Relaxed structures: NbFe2Al

In NbFe2Al, every Nb atom was replaced by Mn, Mo, Ta or W. Each began in the structure of NbFe2Al, and the atoms and the lattice relaxed within its symmetry.

NbFe2Al (Fm-3m), relaxed in r2SCAN (VASP):
{"group": "Fm-3m", "cell": {"a": 5.89}, "sites": [["Al", "4a", 0, 0, 0], ["Fe", "8c", 0.25, 0.25, 0.25], ["Nb", "4b", 0, 0, 0.5]]}

MnFe2Al (Fm-3m), spin-polarized, relaxed in PBE (GPAW):
{"group": "Fm-3m", "cell": {"a": 5.686}, "sites": [["Al", "4a", 0, 0, 0], ["Fe", "8c", 0.25, 0.25, 0.25], ["Mn", "4b", 0, 0, 0.5]]}

TaFe2Al (Fm-3m), relaxed in PBE (GPAW):
{"group": "Fm-3m", "cell": {"a": 5.921}, "sites": [["Al", "4a", 0, 0, 0], ["Fe", "8c", 0.25, 0.25, 0.25], ["Ta", "4b", 0, 0, 0.5]]}

WFe2Al (Fm-3m), spin-polarized, not the ground state, relaxed in PBE (GPAW):
{"group": "Fm-3m", "cell": {"a": 5.865}, "sites": [["Al", "4a", 0, 0, 0], ["Fe", "8c", 0.25, 0.25, 0.25], ["W", "4b", 0, 0, 0.5]]}

WFe2Al (Fm-3m), spin-polarized, not the ground state, relaxed in r2SCAN (VASP):
{"group": "Fm-3m", "cell": {"a": 5.807}, "sites": [["Al", "4a", 0, 0, 0], ["Fe", "8c", 0.25, 0.25, 0.25], ["W", "4b", 0, 0, 0.5]]}

WFe2Al (Fm-3m), held on the lattice of NbFe2Al, spin-polarized, relaxed in PBE (GPAW):
{"group": "Fm-3m", "cell": {"a": 5.919}, "sites": [["Al", "4a", 0, 0, 0], ["Fe", "8c", 0.25, 0.25, 0.25], ["W", "4b", 0, 0, 0.5]]}

WFe2Al (Fm-3m), held on the lattice of NbFe2Al, spin-polarized, relaxed in PBEsol (VASP):
{"group": "Fm-3m", "cell": {"a": 5.848}, "sites": [["Al", "4a", 0, 0, 0], ["Fe", "8c", 0.25, 0.25, 0.25], ["W", "4b", 0, 0, 0.5]]}
